Relaxed structures: SnGeSe4

In SnGeSe4, every Se atom was replaced by O, S or Te. Each began in the structure of SnGeSe4, and the atoms and the lattice relaxed within its symmetry.

SnGeSe4 (P-3m1), relaxed in r2SCAN+rVV10 (VASP):
{"group": "P-3m1", "cell": {"a": 3.717, "c": 12.381}, "sites": [["Ge", "1a", 0, 0, 0], ["Se", "2d", "1/3", "2/3", 0.3696], ["Se", "2d", "1/3", "2/3", 0.8818], ["Sn", "1b", 0, 0, 0.5]]}

SnGeO4 (P-3m1), relaxed in r2SCAN+rVV10 (VASP):
{"group": "P-3m1", "cell": {"a": 3.042, "c": 8.992}, "sites": [["Ge", "1a", 0, 0, 0], ["O", "2d", "1/3", "2/3", 0.3815], ["O", "2d", "1/3", "2/3", 0.9002], ["Sn", "1b", 0, 0, 0.5]]}

SnGeO4 (P-3m1), relaxed in rev-vdW-DF2 (VASP):
{"group": "P-3m1", "cell": {"a": 3.07, "c": 9.149}, "sites": [["Ge", "1a", 0, 0, 0], ["O", "2d", "1/3", "2/3", 0.382], ["O", "2d", "1/3", "2/3", 0.9003], ["Sn", "1b", 0, 0, 0.5]]}

SnGeS4 (P-3m1), relaxed in r2SCAN+rVV10 (VASP):
{"group": "P-3m1", "cell": {"a": 3.538, "c": 11.842}, "sites": [["Ge", "1a", 0, 0, 0], ["S", "2d", "1/3", "2/3", 0.3727], ["S", "2d", "1/3", "2/3", 0.8861], ["Sn", "1b", 0, 0, 0.5]]}

SnGeTe4 (P-3m1), relaxed in r2SCAN+rVV10 (VASP):
{"group": "P-3m1", "cell": {"a": 4.214, "c": 11.317}, "sites": [["Ge", "1a", 0, 0, 0], ["Sn", "1b", 0, 0, 0.5], ["Te", "2d", "1/3", "2/3", 0.3421], ["Te", "2d", "1/3", "2/3", 0.8589]]}

SnGeS4 (P-3m1), held on the lattice of SnGeSe4, relaxed in r2SCAN+rVV10 (VASP):
{"group": "P-3m1", "cell": {"a": 3.716, "c": 12.382}, "sites": [["Ge", "1a", 0, 0, 0], ["S", "2d", "1/3", "2/3", 0.3827], ["S", "2d", "1/3", "2/3", 0.8946], ["Sn", "1b", 0, 0, 0.5]]}
